Relaxed structures: WMo3C2

One point defect at a time was put into WMo3C2: C vacancy (site 4 of 4); Mo interstitial. The perfect cell has 24 atoms. Its lattice was held, and the atoms relaxed.

WMo3C2 (P2), relaxed in r2SCAN:
{"group": "P2", "cell": {"a": 4.725, "b": 6.057, "c": 5.207, "beta": 90.07}, "sites": [["C", "1a", 0, 0.3777, 0], ["C", "1b", 0, 0.6219, 0.5], ["C", "1c", 0.5, 0.8776, 0], ["C", "1d", 0.5, 0.1212, 0.5], ["Mo", "2e", 0.2411, 0.8783, 0.6707], ["Mo", "2e", 0.2536, 0.3773, 0.6705], ["Mo", "2e", 0.2546, 0.6227, 0.1697], ["W", "2e", 0.2466, 0.1224, 0.1708]]}

WMo3C2 (P2), relaxed in PBEsol:
{"group": "P2", "cell": {"a": 4.713, "b": 6.013, "c": 5.176, "beta": 90.04}, "sites": [["C", "1a", 0, 0.3778, 0], ["C", "1b", 0, 0.6224, 0.5], ["C", "1c", 0.5, 0.8766, 0], ["C", "1d", 0.5, 0.1219, 0.5], ["Mo", "2e", 0.2421, 0.8779, 0.6705], ["Mo", "2e", 0.2534, 0.3773, 0.6703], ["Mo", "2e", 0.2543, 0.6229, 0.1699], ["W", "2e", 0.2465, 0.1226, 0.1706]]}

A neutral C vacancy (site 4 of 4) in WMo3C2 (P2), 24-atom cell, relaxed in r2SCAN:
23
Lattice="-4.7215 0 5.2043 4.7278 0 5.21 -4.7246 6.0573 -0.0029" pbc="T T T"
Mo -1.203 2.29 0.938
Mo -3.527 3.767 1.709
C -2.378 5.323 2.603
Mo -1.201 3.729 3.444
Mo -1.107 0.772 3.476
Mo -5.919 3.767 3.493
Mo -3.511 2.298 4.329
Mo 1.207 2.29 4.269
W -3.551 5.32 4.328
C -2.359 0.754 5.206
C 2.365 0.772 5.209
C -4.72 3.765 5.234
C 0.002 3.765 5.178
Mo -1.207 2.298 6.083
W -5.897 5.304 6.093
W -1.167 5.32 6.083
Mo 1.151 0.732 6.937
Mo -3.611 0.772 6.935
Mo -3.518 3.729 6.967
C 0.005 2.279 7.811
C -2.34 5.323 7.808
Mo -1.142 0.732 8.685
W -3.543 5.304 9.523

A neutral C vacancy (site 4 of 4) in WMo3C2 (P2), 24-atom cell, relaxed in PBEsol:
23
Lattice="-4.7112 0 5.1741 4.7146 0 5.1772 -4.7129 6.0131 -0.0016" pbc="T T T"
Mo -1.199 2.27 0.93
Mo -3.521 3.74 1.699
C -2.373 5.28 2.587
Mo -1.198 3.706 3.424
Mo -1.111 0.767 3.455
Mo -5.903 3.74 3.473
Mo 1.201 2.27 4.246
Mo -3.507 2.279 4.305
W -3.545 5.279 4.305
C -0.001 3.736 5.144
C -2.355 0.752 5.175
C 2.358 0.773 5.176
C -4.709 3.736 5.206
Mo -1.202 2.279 6.044
W -1.165 5.279 6.045
W -5.883 5.265 6.057
Mo 1.151 0.73 6.895
Mo -3.598 0.767 6.895
Mo -3.511 3.706 6.926
C 0.003 2.26 7.763
C -2.337 5.28 7.762
Mo -1.146 0.73 8.632
W -3.538 5.265 9.467

A neutral Mo interstitial in WMo3C2 (P2), 24-atom cell, relaxed in r2SCAN:
25
Lattice="-4.7215 0 5.2043 4.7278 0 5.21 -4.7246 6.0573 -0.0029" pbc="T T T"
Mo -1.323 2.441 0.831
Mo -3.519 3.942 1.686
C -2.36 5.427 2.583
C -0.112 2.265 2.692
Mo -2.288 1.942 3.133
Mo -5.887 3.812 3.399
Mo -0.941 4.095 3.405
Mo -0.598 0.369 3.781
Mo 1.262 2.443 4.304
W -8.135 5.432 4.318
W -3.279 5.094 4.382
Mo -3.899 2.147 4.78
C 2.397 0.814 5.133
C -2.224 0.887 5.18
C -4.76 3.91 5.246
C 0.041 3.946 5.208
Mo -1.158 2.427 6.06
W -5.9 5.325 6.126
W -1.104 5.473 6.115
Mo 0.992 0.688 6.641
Mo -3.547 0.879 7.01
Mo -3.48 3.893 6.99
C 0.188 2.32 7.804
C -2.287 5.574 7.796
Mo -1.175 0.913 8.618

A neutral Mo interstitial in WMo3C2 (P2), 24-atom cell, relaxed in PBEsol:
25
Lattice="-4.7112 0 5.1741 4.7146 0 5.1772 -4.7129 6.0131 -0.0016" pbc="T T T"
Mo -1.348 2.408 0.882
Mo -3.504 3.952 1.663
C -2.347 5.402 2.558
C -0.106 2.287 2.668
Mo -2.304 2.156 3.235
Mo -5.869 3.733 3.397
Mo -0.894 4.152 3.359
Mo -0.682 0.392 3.601
Mo 1.232 2.385 4.289
W -8.074 5.37 4.292
W -3.335 5.081 4.352
Mo -3.958 2.084 4.779
C 2.348 0.8 5.138
C -2.205 0.898 5.109
C -4.772 3.862 5.226
C 0.062 3.908 5.158
Mo -1.126 2.392 6.025
W -1.101 5.409 6.034
W -5.856 5.336 6.054
Mo 1.05 0.63 6.729
Mo -3.468 3.8 6.931
Mo -3.516 0.861 6.955
C -2.261 5.379 7.72
C 0.234 2.296 7.764
Mo -1.196 0.927 8.569
